Relaxed structures: LiNbO3

A uniaxial stress strained LiNbO3 along [11-20]. Positive strain is tensile. The atoms and the rest of the lattice relaxed, so that the only stress is the imposed one.

LiNbO3 (R3c), +1% uniaxial strain along [11-20], relaxed in PBEsol (VASP):
{"group": "Cc", "cell": {"a": 8.871, "b": 5.184, "c": 5.468, "beta": 122.84}, "sites": [["Li", "4a", 0.043, 0.2489, 0.3784], ["Nb", "4a", 0.2594, 0.2486, 0.032], ["O", "4a", 0.1783, 0.4454, 0.2273], ["O", "4a", 0.3017, 0.0693, 0.7254], ["O", "4a", 0.4977, 0.3729, 0.2244]]}

LiNbO3 (R3c), +2% uniaxial strain along [11-20], relaxed in PBEsol (VASP):
{"group": "Cc", "cell": {"a": 8.854, "b": 5.236, "c": 5.46, "beta": 122.9}, "sites": [["Li", "4a", 0.0425, 0.2481, 0.3773], ["Nb", "4a", 0.2581, 0.2472, 0.0323], ["O", "4a", 0.1799, 0.4451, 0.2292], ["O", "4a", 0.3016, 0.0679, 0.7253], ["O", "4a", 0.498, 0.3705, 0.2232]]}

LiNbO3 (R3c), +2% uniaxial strain along [11-20], other dimensions held, relaxed in PBEsol (VASP):
{"group": "Cc", "cell": {"a": 8.89, "b": 5.236, "c": 5.476, "beta": 122.76}, "sites": [["Li", "4a", 0.0428, 0.2487, 0.378], ["Nb", "4a", 0.2589, 0.2479, 0.0323], ["O", "4a", 0.1803, 0.4459, 0.2284], ["O", "4a", 0.3005, 0.0671, 0.7249], ["O", "4a", 0.4975, 0.369, 0.2238]]}
